Relaxed structures: KHF2

Biaxial strain was applied to KHF2 in the (110) plane. Positive strain is tensile. The atoms and the rest of the lattice relaxed, so that the only stress is the imposed one.

KHF2 (I4/mcm), relaxed in LDA (VASP):
{"group": "I4/mcm", "cell": {"a": 5.462, "c": 6.507}, "sites": [["F", "8h", 0.148, 0.352, 0], ["H", "4d", 0, 0.5, 0], ["K", "4a", 0, 0, 0.25]]}

KHF2 (I4/mcm), -2.4% biaxial strain in the (110) plane, relaxed in LDA (VASP):
{"group": "Fmmm", "cell": {"a": 6.35, "b": 7.54, "c": 7.864}, "sites": [["F", "8h", 0, 0.1512, 0.5], ["F", "8i", 0, 0, 0.1454], ["H", "4a", 0, 0, 0], ["H", "4b", 0, 0, 0.5], ["K", "8f", 0.25, 0.25, 0.25]]}

KHF2 (I4/mcm), -2.4% biaxial strain in the (110) plane, relaxed in PBE (SIESTA):
{"group": "Fmmm", "cell": {"a": 6.762, "b": 7.916, "c": 8.211}, "sites": [["F", "8h", 0, 0.1458, 0], ["F", "8i", 0, 0, 0.359], ["H", "4a", 0, 0, 0], ["H", "4b", 0, 0, 0.5], ["K", "8f", 0.25, 0.25, 0.25]]}

KHF2 (I4/mcm), -1.2% biaxial strain in the (110) plane, relaxed in LDA (VASP):
{"group": "Fmmm", "cell": {"a": 6.429, "b": 7.632, "c": 7.791}, "sites": [["F", "8h", 0, 0.1496, 0.5], ["F", "8i", 0, 0, 0.1468], ["H", "4a", 0, 0, 0], ["H", "4b", 0, 0, 0.5], ["K", "8f", 0.25, 0.25, 0.25]]}

KHF2 (I4/mcm), +1.2% biaxial strain in the (110) plane, relaxed in LDA (VASP):
{"group": "Fmmm", "cell": {"a": 6.585, "b": 7.664, "c": 7.818}, "sites": [["F", "8h", 0, 0.1492, 0], ["F", "8i", 0, 0, 0.3535], ["H", "4a", 0, 0, 0], ["H", "4b", 0, 0, 0.5], ["K", "8f", 0.25, 0.25, 0.25]]}

KHF2 (I4/mcm), +1.2% biaxial strain in the (110) plane, relaxed in PBE (SIESTA):
{"group": "Fmmm", "cell": {"a": 7.012, "b": 8.076, "c": 8.208}, "sites": [["F", "8h", 0, 0.1434, 0.5], ["F", "8i", 0, 0, 0.1413], ["H", "4a", 0, 0, 0], ["H", "4b", 0, 0, 0.5], ["K", "8f", 0.25, 0.25, 0.25]]}

KHF2 (I4/mcm), +2.4% biaxial strain in the (110) plane, relaxed in LDA (VASP):
{"group": "Fmmm", "cell": {"a": 6.663, "b": 7.609, "c": 7.91}, "sites": [["F", "8h", 0, 0.1502, 0.5], ["F", "8i", 0, 0, 0.145], ["H", "4a", 0, 0, 0], ["H", "4b", 0, 0, 0.5], ["K", "8f", 0.25, 0.25, 0.25]]}

KHF2 (I4/mcm), +2.4% biaxial strain in the (110) plane, relaxed in PBE (SIESTA):
{"group": "Fmmm", "cell": {"a": 7.095, "b": 8.042, "c": 8.306}, "sites": [["F", "8h", 0, 0.144, 0], ["F", "8i", 0, 0, 0.3601], ["H", "4a", 0, 0, 0], ["H", "4b", 0, 0, 0.5], ["K", "8f", 0.25, 0.25, 0.25]]}

KHF2 (I4/mcm), +2.4% biaxial strain in the (110) plane, other dimensions held, relaxed in LDA (VASP):
{"group": "Fmmm", "cell": {"a": 6.663, "b": 7.725, "c": 7.91}, "sites": [["F", "8h", 0, 0.1482, 0.5], ["F", "8i", 0, 0, 0.1451], ["H", "4a", 0, 0, 0], ["H", "4b", 0, 0, 0.5], ["K", "8f", 0.25, 0.25, 0.25]]}

KHF2 (I4/mcm), +2.4% biaxial strain in the (110) plane, other dimensions held, relaxed in PBE (SIESTA):
{"group": "Fmmm", "cell": {"a": 7.095, "b": 8.111, "c": 8.306}, "sites": [["F", "8h", 0, 0.1429, 0], ["F", "8i", 0, 0, 0.3601], ["H", "4a", 0, 0, 0], ["H", "4b", 0, 0, 0.5], ["K", "8f", 0.25, 0.25, 0.25]]}
